Tetragonal In2Sc5N7 from first principles

This crystal was derived from In2Ga5N7 (I-4m2; itself made from GaN by substitution) by replacing Ga by Sc.

Method
The geometry is from PBEsol (VASP, 520 eV cutoff) under symmetry constraints. Values from the machine-learned potential PET-OMat-S follow a separate relaxation.

Computing times, on virtual CPUs of a shared server
Method | k-points | One run
PBEsol (VASP) | 7×7×7 | 3.6 min on 4 CPUs
PET-OMat-S | n/a | under 1 s on 1 CPU
One run is the wall time to compute the 14-atom cell from scratch, at fixed geometry with those k-points, plus any analysis of its bands, orbitals and charges, which differs between methods.

In PBEsol, the valence edge lies off the points of symmetry and was only roughly located, which at times puts the hole mass 10% or more off.

Structure
Tetragonal, I-4m2 (No. 119), with a = 3.476 Å, c = 33.791 Å
N 4f (0, 1/2, 0.1799), 4f (1/2, 0, 0.1105), 4f (0, 1/2, 0.0343), 2d (1/2, 0, 1/4)
Sc 4e (0, 0, 0.2851), 4e (0, 0, 0.1448), 2a (0, 0, 0)
In 4e (0, 0, 0.4276)

Sc has 4 N at 2.09 to 2.10 Å; In has 4 N at 2.16 Å.

Properties
Property | PBEsol | PET-OMat-S
Band gap (eV) | 1.72 | n/a
Formation energy (eV/atom) | −1.232 | −1.176
Volume per atom (Å³) | 14.58 | 15.06
Bulk modulus (GPa) | n/a | 131
Harmonic-mean electron mass (m_e) | 0.360 | n/a
Harmonic-mean hole mass (m_e) | 1.17 | n/a

In PBEsol the gap is nearly direct; the valence edge is mainly N p.

Stability
At 0 K, PET-OMat-S finds no imaginary vibration in a supercell of 56 atoms.